Relaxed structures: Cd3Hg2Se5

One point defect at a time was put into Cd3Hg2Se5: Se vacancy (site 3 of 3); Se interstitial. The perfect cell has 30 atoms. Its lattice was held, and the atoms relaxed.

Cd3Hg2Se5 (Cm), relaxed in HSE06 (our DFT code):
{"group": "Cm", "cell": {"a": 7.537, "b": 21.778, "c": 4.359, "beta": 125.34}, "sites": [["Cd", "2a", 0.0002, 0.5, 0.0001], ["Cd", "4b", 0.0005, 0.2999, 0.0005], ["Hg", "4b", 0.4997, 0.3998, 0.9999], ["Se", "2a", 0.2483, 0.5, 0.7482], ["Se", "4b", 0.2486, 0.2995, 0.7485], ["Se", "4b", 0.2519, 0.1001, 0.7519]]}

Cd3Hg2Se5 (Cm), relaxed in LDA (CP2K):
{"group": "Cm", "cell": {"a": 7.413, "b": 21.419, "c": 4.289, "beta": 125.35}, "sites": [["Cd", "2a", 0.0007, 0.5, 0.0005], ["Cd", "4b", 0.0001, 0.2999, 0.0001], ["Hg", "4b", 0, 0.1003, 0.0003], ["Se", "2a", 0.2485, 0.5, 0.7482], ["Se", "4b", 0.2479, 0.2994, 0.7478], ["Se", "4b", 0.2523, 0.1, 0.7524]]}

A neutral Se vacancy (site 3 of 3) in Cd3Hg2Se5 (Cm), 30-atom cell, relaxed in HSE06 (our DFT code):
29
Lattice="4.3593 0 6.1482 8.7187 0 -6.1482 -2.1797 10.8892 -3.0741" pbc="T T T"
Cd 8.651 6.381 -6.199
Hg 8.729 1.4 -5.877
Se 8.732 4.095 -4.731
Se 4.358 4.399 -4.654
Se 8.804 8.633 -4.636
Se 4.353 8.664 -4.601
Cd 6.59 4.338 -3.189
Cd 2.189 4.31 -3.077
Cd 10.831 4.508 -3.125
Hg 2.069 8.607 -3.103
Hg 6.634 8.65 -3.145
Cd 6.081 0 -2.763
Hg 10.909 9.49 -2.803
Se 10.912 6.794 -1.657
Se 2.108 2.133 -1.552
Se 10.984 2.256 -1.562
Se 6.538 6.491 -1.58
Se 6.532 2.225 -1.527
Se 2.174 6.48 -1.523
Hg 8.814 2.239 -0.071
Cd 8.77 6.551 -0.115
Hg 4.249 2.282 -0.029
Cd 4.368 6.58 -0.003
Se 8.724 0 1.444
Se 4.386 0 1.458
Se 4.287 8.756 1.523
Se 4.354 4.409 1.551
Cd 6.568 0 3.016
Cd 2.576 0 3.332

A neutral Se vacancy (site 3 of 3) in Cd3Hg2Se5 (Cm), 30-atom cell, relaxed in PBEsol (our DFT code):
29
Lattice="4.3214 0 6.0922 8.6428 0 -6.0922 -2.1607 10.7908 -3.0461" pbc="T T T"
Cd 8.577 6.321 -6.143
Hg 8.638 1.388 -5.789
Se 8.659 4.05 -4.693
Se 4.316 4.362 -4.603
Se 8.756 8.542 -4.584
Se 4.319 8.585 -4.573
Cd 6.534 4.307 -3.161
Cd 10.738 4.47 -3.097
Hg 2.054 8.537 -3.094
Hg 6.579 8.569 -3.126
Cd 2.165 4.268 -3.042
Cd 6.059 0 -2.783
Hg 10.798 9.403 -2.743
Se 6.476 6.429 -1.557
Se 10.82 6.741 -1.647
Se 2.056 2.114 -1.523
Se 6.479 2.206 -1.527
Se 10.917 2.249 -1.538
Se 2.156 6.423 -1.509
Hg 8.74 2.222 -0.079
Cd 8.695 6.484 -0.115
Hg 4.215 2.253 -0.048
Cd 4.325 6.522 0.004
Se 4.356 0 1.436
Se 8.631 0 1.421
Se 4.316 4.367 1.537
Se 4.217 8.677 1.523
Cd 6.508 0 3.001
Cd 2.561 0 3.302

A neutral Se vacancy (site 3 of 3) in Cd3Hg2Se5 (Cm), 30-atom cell, relaxed in r2SCAN (our DFT code):
29
Lattice="4.3576 0 6.1413 8.7152 0 -6.1413 -2.1788 10.8822 -3.0706" pbc="T T T"
Cd 8.655 6.38 -6.193
Hg 8.72 1.389 -5.791
Se 8.732 4.092 -4.723
Se 4.356 4.4 -4.642
Se 8.829 8.623 -4.632
Se 4.355 8.659 -4.604
Cd 6.587 4.337 -3.181
Hg 6.648 8.637 -3.155
Cd 2.184 4.296 -3.075
Cd 10.834 4.502 -3.123
Hg 2.048 8.594 -3.125
Cd 6.094 0 -2.779
Hg 10.899 9.493 -2.72
Se 10.911 6.79 -1.653
Se 2.07 2.125 -1.552
Se 11.008 2.259 -1.562
Se 6.535 6.482 -1.571
Se 6.534 2.223 -1.533
Se 2.175 6.469 -1.527
Hg 8.827 2.245 -0.084
Hg 4.226 2.289 -0.055
Cd 8.766 6.546 -0.111
Cd 4.363 6.586 -0.004
Se 4.381 0 1.437
Se 8.72 0 1.435
Se 4.353 4.413 1.543
Se 4.249 8.758 1.519
Cd 6.56 0 2.999
Cd 2.58 0 3.318

A neutral Se vacancy (site 3 of 3) in Cd3Hg2Se5 (Cm), 30-atom cell, relaxed in LDA (CP2K):
29
Lattice="4.289 0 6.0467 8.578 0 -6.0467 -2.1445 10.7093 -3.0233" pbc="T T T"
Cd 8.532 6.292 -6.084
Hg 8.563 1.382 -5.684
Se 8.599 4.021 -4.646
Se 4.275 4.313 -4.565
Se 4.292 8.536 -4.567
Se 8.711 8.494 -4.528
Cd 6.479 4.288 -3.129
Cd 10.677 4.417 -3.061
Hg 2.053 8.499 -3.097
Hg 6.518 8.512 -3.117
Cd 2.137 4.229 -3.008
Cd 6.125 0 -2.887
Hg 10.707 9.327 -2.661
Se 10.744 6.688 -1.622
Se 2.006 2.096 -1.478
Se 6.436 2.174 -1.543
Se 10.856 2.216 -1.504
Se 2.143 6.391 -1.513
Se 6.419 6.396 -1.542
Hg 4.197 2.211 -0.073
Hg 8.662 2.198 -0.094
Cd 8.624 6.422 -0.106
Cd 4.281 6.48 0.016
Se 4.33 0 1.422
Se 8.545 0 1.403
Se 4.287 4.318 1.51
Se 4.151 8.613 1.546
Cd 6.455 0 3.007
Cd 2.479 0 3.221

A neutral Se interstitial in Cd3Hg2Se5 (Cm), 30-atom cell, relaxed in HSE06 (our DFT code):
31
Lattice="4.3593 0 6.1482 8.7187 0 -6.1482 -2.1797 10.8892 -3.0741" pbc="T T T"
Se 8.961 0.091 -4.691
Se 8.749 4.439 -4.689
Se 4.334 8.851 -4.708
Se 4.315 4.654 -4.6
Se 8.646 8.766 -4.594
Cd 6.555 4.272 -3.257
Hg 6.359 8.32 -3.207
Hg 2.111 8.804 -3.19
Cd 6.878 0.171 -3.097
Cd 2.139 4.507 -3.094
Hg 10.794 8.757 -3.041
Se 6.376 2.244 -1.595
Se 2.169 2.297 -1.629
Se 10.898 2.362 -1.629
Se 6.528 6.299 -1.552
Se 2.164 6.662 -1.574
Se 10.902 6.59 -1.537
Se 6.359 9.964 -1.013
Hg -0.046 2.264 -0.103
Cd 4.348 6.618 -0.077
Cd 8.687 6.726 -0.117
Hg 8.38 2.636 -0.047
Cd 0.012 6.654 -0.023
Hg 4.196 2.25 0.067
Se 9.784 0.62 0.763
Se 4.328 0.051 1.503
Se 4.364 4.472 1.485
Se 4.251 8.726 1.528
Cd 2.198 4.486 2.993
Cd 6.383 0.085 3.127
Cd 2.252 0.106 3.173

A neutral Se interstitial in Cd3Hg2Se5 (Cm), 30-atom cell, relaxed in PBEsol (our DFT code):
31
Lattice="4.3214 0 6.0922 8.6428 0 -6.0922 -2.1607 10.7908 -3.0461" pbc="T T T"
Se 8.917 0.081 -4.675
Se 8.682 4.397 -4.656
Se 4.281 8.823 -4.682
Se 4.286 4.649 -4.538
Se 8.518 8.696 -4.537
Cd 6.514 4.216 -3.236
Hg 2.071 8.714 -3.176
Cd 6.846 0.212 -3.118
Cd 2.117 4.479 -3.063
Hg 6.23 8.203 -3.145
Hg 10.659 8.658 -3.029
Se 6.314 2.219 -1.576
Se 2.16 2.279 -1.636
Se 10.776 2.322 -1.595
Se 6.486 6.203 -1.509
Se 10.817 6.522 -1.511
Se 2.147 6.608 -1.55
Se 6.349 9.837 -0.965
Hg -0.028 2.238 -0.123
Cd 4.315 6.555 -0.071
Cd 8.627 6.7 -0.106
Hg 8.31 2.646 -0.031
Cd 0.019 6.611 -0.008
Hg 4.154 2.233 0.075
Se 9.712 0.594 0.702
Se 4.301 0.041 1.49
Se 4.315 4.435 1.49
Se 4.191 8.653 1.499
Cd 2.163 4.441 2.98
Cd 2.252 0.094 3.145
Cd 6.354 0.086 3.076

A neutral Se interstitial in Cd3Hg2Se5 (Cm), 30-atom cell, relaxed in r2SCAN (our DFT code):
31
Lattice="4.3576 0 6.1413 8.7152 0 -6.1413 -2.1788 10.8822 -3.0706" pbc="T T T"
Se 8.987 0.109 -4.705
Se 8.766 4.438 -4.7
Se 4.362 8.879 -4.708
Se 4.331 4.668 -4.587
Se 8.606 8.763 -4.588
Cd 6.58 4.239 -3.275
Hg 2.108 8.791 -3.233
Cd 6.891 0.201 -3.145
Cd 2.163 4.518 -3.074
Hg 6.303 8.253 -3.15
Hg 10.727 8.764 -3.029
Se 6.305 2.227 -1.612
Se 2.174 2.294 -1.642
Se 10.858 2.364 -1.647
Se 2.188 6.67 -1.565
Se 6.565 6.24 -1.519
Se 10.922 6.588 -1.531
Se 6.411 9.962 -0.99
Hg -0.075 2.269 -0.154
Cd 4.372 6.612 -0.077
Cd 8.722 6.744 -0.103
Hg 8.256 2.642 -0.011
Cd 0.037 6.663 -0.02
Hg 4.132 2.237 0.131
Se 9.755 0.646 0.707
Se 4.354 0.023 1.516
Se 4.382 4.477 1.502
Se 4.227 8.707 1.533
Cd 2.203 4.498 2.985
Cd 6.417 0.067 3.133
Cd 2.274 0.099 3.175

A neutral Se interstitial in Cd3Hg2Se5 (Cm), 30-atom cell, relaxed in LDA (CP2K):
31
Lattice="4.289 0 6.0467 8.578 0 -6.0467 -2.1445 10.7093 -3.0233" pbc="T T T"
Se 8.909 0.079 -4.669
Se 4.191 8.773 -4.702
Se 8.62 4.364 -4.624
Se 4.281 4.626 -4.488
Se 8.407 8.634 -4.486
Cd 6.484 4.162 -3.183
Hg 2.016 8.66 -3.167
Cd 6.887 0.24 -3.084
Cd 2.104 4.465 -3.058
Hg 6.097 8.146 -3.143
Hg 10.533 8.586 -2.995
Se 2.152 2.283 -1.635
Se 10.692 2.303 -1.57
Se 6.325 2.19 -1.515
Se 6.428 6.162 -1.513
Se 10.741 6.462 -1.506
Se 2.121 6.577 -1.549
Se 6.235 9.707 -0.957
Hg -0.011 2.228 -0.125
Cd 4.275 6.52 -0.078
Cd 8.558 6.637 -0.125
Hg 4.145 2.222 0.047
Hg 8.336 2.607 0.008
Cd 0.018 6.574 0
Se 9.66 0.526 0.779
Se 4.26 0.049 1.461
Se 4.286 4.406 1.462
Se 4.11 8.596 1.489
Cd 2.157 4.394 2.949
Cd 6.285 0.106 3.049
Cd 2.259 0.086 3.139
